NbRuO4 (Cmmm)

NbRuO4 was modelled from HfRuO4 (Cmmm; itself made from RuO2 by substitution) by replacing Hf by Nb.

How was it computed?
Structure relaxed by PBE in the program VASP. Also run on that structure: r2SCAN (VASP). Relaxed separately: the machine-learned potential PET-OMat-S.

Computing times, on virtual CPUs of a shared server
Method | k-points | One run
PBE (VASP) | 8×8×12 | 3.9 min on 2 CPUs
r2SCAN (VASP) | 8×8×12 | 3.5 min on 6 CPUs
PET-OMat-S | n/a | under 1 s on 1 CPU
One run is the wall time to compute the 6-atom cell from scratch, at fixed geometry with those k-points, plus any analysis of its bands, orbitals and charges, which differs between methods.

A machine-learned potential finds that this structure, once disturbed, distorts and gains at least 11 meV per atom. PBE often misses the gap of magnetic compounds like this one. The density of states is a broadened average over interpolated bands, and can be 20% or more from the value at the Fermi level itself. Bulk NbRuO4 was computed with parallel spins. At its relaxed geometry under PBE, one antiparallel start ends about 55 meV per magnetic atom higher, and no other order was tried.

Where are the atoms?
{"space_group": "Cmmm (No. 65)", "abc_angstrom": [6.697, 6.735, 3.048], "angles": [90, 90, 90], "sites": [["O", "4h", 0.2005, 0, 0.5], ["O", "4i", 0, 0.3039, 0], ["Ru", "2a", 0, 0, 0], ["Nb", "2c", 0, 0.5, 0.5]]}

What does the calculation predict?
Formation energy (eV/atom): PBE gives −1.843
Spin moment per atom (μB): PBE gives 0.17, r2SCAN gives 0.20
Volume per atom (Å³): PBE gives 11.45, PET-OMat-S gives 11.55
Bulk modulus (GPa): PET-OMat-S gives 215
Density of states at E_F (states/eV per atom): PBE gives 0.52, r2SCAN gives 0.37

It has no band gap in PBE, and the states at the Fermi level are mainly Ru d.

What is known of its stability?
At 0 K, PET-OMat-S finds it unstable, with imaginary vibration at the zone centre (down to 94i cm⁻¹).